Crystal record: Hf3MoRu2 (P4/mmm)

Hf3MoRu2 was derived from Nb3MoRu2 (P4/mmm) by replacing Nb by Hf.

How was it computed?
The geometry is from r2SCAN (our DFT code, 500 eV cutoff) under symmetry constraints. Values from the hybrid HSE06 (our DFT code) follow a separate relaxation.

Computing times, on virtual CPUs of a shared AMD EPYC server
Method | k-points | One run
r2SCAN (our DFT code) | 11×11×4 | 53 s on 1 CPU
TM (VASP) | 11×11×4 | not given
SCAN (VASP) | 11×11×4 | not given
HSE06 (our DFT code) | 9×9×3 | 45 s on 4 CPUs
HSE12s (our DFT code) | 9×9×3 | 45 s on 4 CPUs
PBEsol+DMFT (w2dynamics) | 12×12×4 | not given
One run is the wall time to compute the 6-atom cell from scratch, at fixed geometry with those k-points, plus any analysis of its bands, orbitals and charges, which differs between methods. DMFT's k-points and times are for primitive cells, which can have fewer atoms, and one run covers its bands and all the iterations of its loop.

The plasma energy is the unscreened one, from the bands' slopes on the Fermi surface, which was sampled on a fine grid of its own, and not on the k-mesh. It is not the plasmon's energy, which is shifted by transitions between bands. Among metals that have been measured, Drude fits to optical data mostly come within 10% of such values for simple and noble metals. They are up to about 40% lower for transition metals and their compounds, and lower still for strongly correlated ones. The mean over directions is a root mean square. Spin-orbit coupling can matter with Hf: in tests on metals with 5d elements, it lowered the plasma energy by 5% typically and 17% at most. The resistivity is only the part that phonons cause in a perfect, ordered crystal, by the Boltzmann equation with harmonic phonons and no thermal expansion. In tests, half of 74 compounds measured 1.1 to 2 times r2SCAN's value, or 1.2 to 2.1 times PBEsol's, in part from their defects. A quarter measured more, carbides often several times as much, and a few about a third less than was computed. Spin-orbit coupling is left out, and can matter with Hf: in tests with Ta, W, Re, Ir and Pt, leaving it out put the resistivity 4 to 36% low. The mean over directions is the inverse of the mean conductivity, and is near a polycrystal's value. HSE06 tends to make a metal's bands too wide and its moments too large, so a GGA is often nearer to measurement.

Where are the atoms?
The crystal is tetragonal (P4/mmm). Its primitive cell in fractional coordinates:
a, b, c = 3.242, 3.242, 9.859 Å; α, β, γ = 90°, 90°, 90°
Hf 0 0 0
Hf 0 0 0.3284
Hf 0 0 0.6716
Mo 0.5 0.5 0.5
Ru 0.5 0.5 0.162
Ru 0.5 0.5 0.838

What does the calculation predict?
Property | r2SCAN | HSE06
Formation energy (eV/atom) | −0.564 | −0.627
Volume per atom (Å³) | 17.28 | 17.25
Resistivity from phonons at 300 K (mean over directions), in μΩ cm | 13.7 | n/a
Drude plasma energy (mean over directions), in eV | 5.39 | n/a

It has no band gap in r2SCAN, and the states at the Fermi level are mainly Mo d and Hf d. It has none in HSE06 or HSE12s either. Dynamical mean-field theory (PBEsol+DMFT in w2dynamics; U = 3.2 eV and J = 0.53 eV on Mo d; U = 4.7 eV and J = 0.62 eV on Ru d) describes the paramagnet at 600 K. Such results depend on U and J. The paramagnet is a Fermi liquid. It has a mass enhancement of 1.1 and no large unscreened d moment.

What is known of its stability?
At 0 K, r2SCAN finds no imaginary vibration in a supercell of 192 atoms.